Relaxed structures: NaTbO2

The Na and Tb atoms of NaTbO2 were arranged in different patterns on the sites that they share. All patterns used one cell of 16 atoms with 8 of these sites, and the atoms and the lattice relaxed.

NaTbO2 (C2/m), P2/m order with 50% unlike pairs, spin-polarized, relaxed in PBEsol (VASP):
{"group": "C2/m", "cell": {"a": 5.904, "b": 3.409, "c": 5.854, "beta": 109.62}, "sites": [["Na", "2a", 0, 0, 0], ["O", "4i", 0.2377, 0, 0.7133], ["Tb", "2d", 0, 0.5, 0.5]]}
